Crystal record: CsLi6BiO6 (R-3m)

CsLi6BiO6 was derived from KLi6BiO6 (R-3m) by replacing K by Cs.

How was it computed?
Structure relaxed by PBE in the program VASP. Also run on that structure: the hybrid PBE0@PBE (GPAW). Relaxed separately: the machine-learned potential MACE-MPA-0.

Computing times, on virtual CPUs of a shared server
Method | k-points | One run
PBE (VASP) | 5×5×5 | not given
mBJ (VASP) | 5×5×5 | not given
PBE0@PBE (GPAW) | 3×3×3 | 78 s on 4 CPUs
MACE-MPA-0 | n/a | under 1 s on 1 CPU
One run is the wall time to compute the 14-atom cell from scratch, at fixed geometry with those k-points, plus any analysis of its bands, orbitals and charges, which differs between methods.

Spin-orbit coupling is left out of the properties listed below, though the crystal holds Bi.

Where are the atoms?
The crystal is trigonal (R-3m). Its primitive cell in POSCAR format:
CsLi6BiO6
1.0
2.4953 4.3221 2.5
-4.9907 0 2.5
2.4953 -4.3221 2.5
Li O Cs Bi
6 6 1 1
Direct
0.3428 0.6572 0
0 0.3428 0.6572
0.3428 0 0.6572
0 0.6572 0.3428
0.6572 0.3428 0
0.6572 0 0.3428
0.9045 0.2762 0.2762
0.2762 0.2762 0.9045
0.7238 0.0955 0.7238
0.0955 0.7238 0.7238
0.7238 0.7238 0.0955
0.2762 0.9045 0.2762
0.5 0.5 0.5
0 0 0

What is known of its stability?
At 0 K, PBE finds no imaginary vibration at the zone centre.

What does the calculation predict?
Property | PBE | PBE0@PBE | MACE-MPA-0
Band gap (eV) | 1.48 | 3.68 | n/a
Formation energy (eV/atom) | −1.689 | n/a | −1.775
Volume per atom (Å³) | 11.56 | n/a | 11.79
Mean static permittivity | 10.1 | n/a | n/a
Bulk modulus (GPa) | 78 | n/a | 86

In PBE the gap is direct; the valence edge is mainly O p; the conduction edge is mainly O p and Bi s.